Relaxed structures: InAlB2N4

A uniaxial stress strained InAlB2N4 along [001]. Positive strain is tensile. Indices refer to the conventional cell of the ordered crystal (Pm). The atoms and the rest of the lattice relaxed, so that the only stress is the imposed one.

InAlB2N4 (Pm), relaxed in MS1 (VASP):
{"group": "Pm", "cell": {"a": 4.75, "b": 2.886, "c": 5.294, "beta": 90.22}, "sites": [["Al", "1a", 0.9952, 0, 0.8139], ["B", "1b", 0.0131, 0.5, 0.3601], ["B", "1b", 0.497, 0.5, 0.648], ["In", "1a", 0.5014, 0, 0.1707], ["N", "1a", 0.3963, 0, 0.7863], ["N", "1a", 0.9445, 0, 0.1891], ["N", "1b", 0.3313, 0.5, 0.4057], ["N", "1b", 0.8412, 0.5, 0.6262]]}

InAlB2N4 (Pm), -0.75% uniaxial strain along [001], relaxed in r2SCAN (VASP):
{"group": "Pm", "cell": {"a": 4.756, "b": 2.898, "c": 5.237, "beta": 90.31}, "sites": [["Al", "1a", 0.9961, 0, 0.8131], ["B", "1b", 0.0137, 0.5, 0.3593], ["B", "1b", 0.4961, 0.5, 0.6488], ["In", "1a", 0.5027, 0, 0.1732], ["N", "1a", 0.3959, 0, 0.7877], ["N", "1a", 0.9431, 0, 0.1871], ["N", "1b", 0.3311, 0.5, 0.404], ["N", "1b", 0.8414, 0.5, 0.6268]]}

InAlB2N4 (Pm), -0.75% uniaxial strain along [001], relaxed in PBEsol (Quantum ESPRESSO):
{"group": "Pm", "cell": {"a": 4.754, "b": 2.879, "c": 5.225, "beta": 90.13}, "sites": [["Al", "1a", 0.9964, 0, 0.8138], ["B", "1b", 0.012, 0.5, 0.3586], ["B", "1b", 0.4969, 0.5, 0.6492], ["In", "1a", 0.5036, 0, 0.1728], ["N", "1a", 0.3981, 0, 0.7873], ["N", "1a", 0.9429, 0, 0.1896], ["N", "1b", 0.3304, 0.5, 0.4041], ["N", "1b", 0.8397, 0.5, 0.6247]]}

InAlB2N4 (Pm), -0.75% uniaxial strain along [001], relaxed in MS1 (VASP):
{"group": "Pm", "cell": {"a": 4.763, "b": 2.89, "c": 5.254, "beta": 90.22}, "sites": [["Al", "1a", 0.9958, 0, 0.8138], ["B", "1b", 0.0129, 0.5, 0.3594], ["B", "1b", 0.4963, 0.5, 0.6484], ["In", "1a", 0.5034, 0, 0.1719], ["N", "1a", 0.3958, 0, 0.7863], ["N", "1a", 0.9444, 0, 0.1887], ["N", "1b", 0.3305, 0.5, 0.4049], ["N", "1b", 0.8408, 0.5, 0.6266]]}

InAlB2N4 (Pm), -1.5% uniaxial strain along [001], relaxed in r2SCAN (VASP):
{"group": "Pm", "cell": {"a": 4.767, "b": 2.902, "c": 5.197, "beta": 90.3}, "sites": [["Al", "1a", 0.9967, 0, 0.813], ["B", "1b", 0.0136, 0.5, 0.3588], ["B", "1b", 0.4955, 0.5, 0.6492], ["In", "1a", 0.5044, 0, 0.174], ["N", "1a", 0.3954, 0, 0.7876], ["N", "1a", 0.943, 0, 0.187], ["N", "1b", 0.3304, 0.5, 0.4032], ["N", "1b", 0.8411, 0.5, 0.6272]]}

InAlB2N4 (Pm), -1.5% uniaxial strain along [001], relaxed in PBEsol (Quantum ESPRESSO):
{"group": "Pm", "cell": {"a": 4.765, "b": 2.884, "c": 5.186, "beta": 90.1}, "sites": [["Al", "1a", 0.997, 0, 0.8136], ["B", "1b", 0.012, 0.5, 0.3581], ["B", "1b", 0.4965, 0.5, 0.6496], ["In", "1a", 0.5052, 0, 0.1736], ["N", "1a", 0.3977, 0, 0.7872], ["N", "1a", 0.9428, 0, 0.1895], ["N", "1b", 0.3297, 0.5, 0.4033], ["N", "1b", 0.8392, 0.5, 0.6253]]}

InAlB2N4 (Pm), -1.5% uniaxial strain along [001], relaxed in MS1 (VASP):
{"group": "Pm", "cell": {"a": 4.775, "b": 2.894, "c": 5.215, "beta": 90.22}, "sites": [["Al", "1a", 0.9964, 0, 0.8136], ["B", "1b", 0.0128, 0.5, 0.3589], ["B", "1b", 0.4958, 0.5, 0.6488], ["In", "1a", 0.5051, 0, 0.1729], ["N", "1a", 0.3954, 0, 0.7863], ["N", "1a", 0.9443, 0, 0.1884], ["N", "1b", 0.3297, 0.5, 0.4041], ["N", "1b", 0.8405, 0.5, 0.6269]]}

InAlB2N4 (Pm), -2.25% uniaxial strain along [001], relaxed in r2SCAN (VASP):
{"group": "Pm", "cell": {"a": 4.778, "b": 2.906, "c": 5.157, "beta": 90.28}, "sites": [["Al", "1a", 0.9973, 0, 0.8128], ["B", "1b", 0.0135, 0.5, 0.3583], ["B", "1b", 0.4949, 0.5, 0.6496], ["In", "1a", 0.5061, 0, 0.1749], ["N", "1a", 0.395, 0, 0.7874], ["N", "1a", 0.9429, 0, 0.187], ["N", "1b", 0.3297, 0.5, 0.4023], ["N", "1b", 0.8407, 0.5, 0.6278]]}

InAlB2N4 (Pm), -2.25% uniaxial strain along [001], relaxed in PBEsol (Quantum ESPRESSO):
{"group": "Pm", "cell": {"a": 4.776, "b": 2.888, "c": 5.146, "beta": 90.08}, "sites": [["Al", "1a", 0.9976, 0, 0.8132], ["B", "1b", 0.0119, 0.5, 0.3576], ["B", "1b", 0.496, 0.5, 0.6499], ["In", "1a", 0.5068, 0, 0.1745], ["N", "1a", 0.3972, 0, 0.7871], ["N", "1a", 0.9427, 0, 0.1894], ["N", "1b", 0.329, 0.5, 0.4024], ["N", "1b", 0.8388, 0.5, 0.6259]]}

InAlB2N4 (Pm), -2.25% uniaxial strain along [001], relaxed in MS1 (VASP):
{"group": "Pm", "cell": {"a": 4.785, "b": 2.899, "c": 5.175, "beta": 90.2}, "sites": [["Al", "1a", 0.9971, 0, 0.8134], ["B", "1b", 0.0127, 0.5, 0.3584], ["B", "1b", 0.4954, 0.5, 0.6492], ["In", "1a", 0.5065, 0, 0.1738], ["N", "1a", 0.3951, 0, 0.7862], ["N", "1a", 0.9441, 0, 0.1883], ["N", "1b", 0.3291, 0.5, 0.4033], ["N", "1b", 0.8402, 0.5, 0.6274]]}

InAlB2N4 (Pm), -2.25% uniaxial strain along [001], other dimensions held, relaxed in r2SCAN (VASP):
{"group": "Pm", "cell": {"a": 4.744, "b": 2.894, "c": 5.157, "beta": 90.33}, "sites": [["Al", "1a", 0.9967, 0, 0.8129], ["B", "1b", 0.0132, 0.5, 0.3582], ["B", "1b", 0.4956, 0.5, 0.6499], ["In", "1a", 0.505, 0, 0.1746], ["N", "1a", 0.3955, 0, 0.7875], ["N", "1a", 0.9434, 0, 0.1867], ["N", "1b", 0.33, 0.5, 0.4031], ["N", "1b", 0.8406, 0.5, 0.6273]]}

InAlB2N4 (Pm), -2.25% uniaxial strain along [001], other dimensions held, relaxed in PBEsol (Quantum ESPRESSO):
{"group": "Pm", "cell": {"a": 4.743, "b": 2.875, "c": 5.146, "beta": 90.14}, "sites": [["Al", "1a", 0.9971, 0, 0.8134], ["B", "1b", 0.0116, 0.5, 0.3574], ["B", "1b", 0.4965, 0.5, 0.6503], ["In", "1a", 0.5058, 0, 0.1742], ["N", "1a", 0.3977, 0, 0.7872], ["N", "1a", 0.9432, 0, 0.189], ["N", "1b", 0.3293, 0.5, 0.4032], ["N", "1b", 0.8388, 0.5, 0.6253]]}

InAlB2N4 (Pm), -2.25% uniaxial strain along [001], other dimensions held, relaxed in MS1 (VASP):
{"group": "Pm", "cell": {"a": 4.75, "b": 2.887, "c": 5.175, "beta": 90.22}, "sites": [["Al", "1a", 0.9965, 0, 0.8135], ["B", "1b", 0.0124, 0.5, 0.3583], ["B", "1b", 0.496, 0.5, 0.6495], ["In", "1a", 0.5055, 0, 0.1734], ["N", "1a", 0.3956, 0, 0.7862], ["N", "1a", 0.9447, 0, 0.188], ["N", "1b", 0.3294, 0.5, 0.4041], ["N", "1b", 0.8401, 0.5, 0.627]]}
